Relaxed structures: RuSb2

In RuSb2, every Sb atom was replaced by P, As or Sn. Each began in the structure of RuSb2, and the atoms and the lattice relaxed within its symmetry.

RuSb2 (Pnnm), relaxed in RPBE (VASP):
{"group": "Pnnm", "cell": {"a": 6.051, "b": 6.782, "c": 3.245}, "sites": [["Ru", "2a", 0, 0, 0], ["Sb", "4g", 0.1826, 0.3576, 0]]}

RuP2 (Pnnm), relaxed in RPBE (VASP):
{"group": "Pnnm", "cell": {"a": 5.155, "b": 5.944, "c": 2.913}, "sites": [["P", "4g", 0.1621, 0.3729, 0], ["Ru", "2a", 0, 0, 0]]}

RuAs2 (Pnnm), relaxed in RPBE (VASP):
{"group": "Pnnm", "cell": {"a": 5.513, "b": 6.275, "c": 3.029}, "sites": [["As", "4g", 0.1712, 0.3653, 0], ["Ru", "2a", 0, 0, 0]]}

RuSn2 (P42/mnm), relaxed in PBE (our DFT code):
{"group": "P4_2/mnm", "cell": {"a": 6.631, "c": 3.322}, "sites": [["Ru", "2a", 0, 0, 0], ["Sn", "4f", 0.2203, 0.7797, 0.5]]}

RuSn2 (P42/mnm), relaxed in RPBE (VASP):
{"group": "P4_2/mnm", "cell": {"a": 6.674, "c": 3.353}, "sites": [["Ru", "2a", 0, 0, 0], ["Sn", "4f", 0.22, 0.78, 0.5]]}

RuSn2 (P42/mnm), relaxed in r2SCAN (VASP):
{"group": "P4_2/mnm", "cell": {"a": 6.577, "c": 3.31}, "sites": [["Ru", "2a", 0, 0, 0], ["Sn", "4f", 0.2198, 0.7802, 0.5]]}
